Tetragonal LiPt2InF8 from first principles

This crystal was built from LiNi2InF8 (I422; itself made from CdCuF4 by substitution) by replacing Ni by Pt.

Structure relaxed by PBE in the program Quantum ESPRESSO. Also run on that structure: mBJ (VASP). Relaxed separately: the machine-learned potential MACE-MPA-0.

Computing times, on virtual CPUs of a shared server
Method | k-points | One run
PBE (Quantum ESPRESSO) | 6×6×6 | 4.1 min on 8 CPUs
mBJ (VASP) | 6×6×6 | not given
MACE-MPA-0 | n/a | under 1 s on 1 CPU
One run is the wall time to compute the 12-atom cell from scratch, at fixed geometry with those k-points, plus any analysis of its bands, orbitals and charges, which differs between methods.

Spin-orbit coupling is left out of the properties listed below, though the crystal holds Pt.

Tetragonal, I422 (No. 97), with a = 5.411 Å, c = 10.574 Å
Li 2a (0, 0, 0)
F 16k (0.332, 0.179, 0.1071)
Pt 4d (0, 1/2, 1/4)
In 2b (0, 0, 1/2)

Li has 8 F at 2.33 Å; In has 8 F at 2.26 Å; Pt has 4 F at 2.01 Å.

Property | Method and value
Band gap (eV) | PBE gives 1.02, mBJ gives 2.33
Formation energy (eV/atom) | PBE gives −1.712
Volume per atom (Å³) | PBE gives 12.90, MACE-MPA-0 gives 13.48

In PBE the gap is nearly direct; the valence edge is mainly Pt d; the conduction edge is mainly In s and Pt d.

At 0 K, MACE-MPA-0 finds it unstable, with imaginary vibration at the zone centre (down to 145i cm⁻¹).